LaRu2Si (Cmcm)

The starting structure is a calculated one from the Open Quantum Materials Database.

PBEsol: plane-wave DFT (GPAW), gave the structure
PET-MAD-S 1.6: machine-learned potential, relaxed for itself
r2SCAN: meta-GGA DFT (VASP), relaxed for itself

Computing times, on virtual CPUs of a shared AMD EPYC server
Method | k-points | One run
PBEsol (GPAW) | 8×8×8 | 30 min on 8 CPUs
r2SCAN (VASP) | 8×8×8 | not given
OFR2 (VASP) | 8×8×8 | not given
PET-MAD-S 1.6 | n/a | under 1 s on 1 CPU
One run is the wall time to compute the 8-atom cell from scratch, at fixed geometry with those k-points, plus any analysis of its bands, orbitals and charges, which differs between methods.

The density of states is a broadened average over interpolated bands, and can be 20% or more from the value at the Fermi level itself.

Property | Method and value
Formation energy (eV/atom) | PBEsol gives −0.551, PET-MAD-S 1.6 gives −0.630, r2SCAN gives −0.647
Volume per atom (Å³) | PBEsol gives 18.58, PET-MAD-S 1.6 gives 19.04, r2SCAN gives 19.03
Bulk modulus (GPa) | PET-MAD-S 1.6 gives 129
Density of states at E_F (states/eV per atom) | PBEsol gives 0.64, r2SCAN gives 0.56

It has no band gap in PBEsol, and the states at the Fermi level are mainly Ru d.

At 0 K, PET-MAD-S 1.6 finds no imaginary vibration in a supercell of 32 atoms.

The crystal is orthorhombic (Cmcm). Its primitive cell in extended XYZ format, in Å:
8
Lattice="0 0 -4.2581 -4.2959 0 0 -2.148 8.1252 0" pbc="T T T"
Si -4.296 5.166 -3.194
Si -2.148 2.959 -1.065
Ru -4.296 7.64 -3.194
Ru -2.148 0.485 -1.065
Ru -2.148 4.053 -3.194
Ru -4.296 4.072 -1.065
La -4.296 1.714 -3.194
La -2.148 6.411 -1.065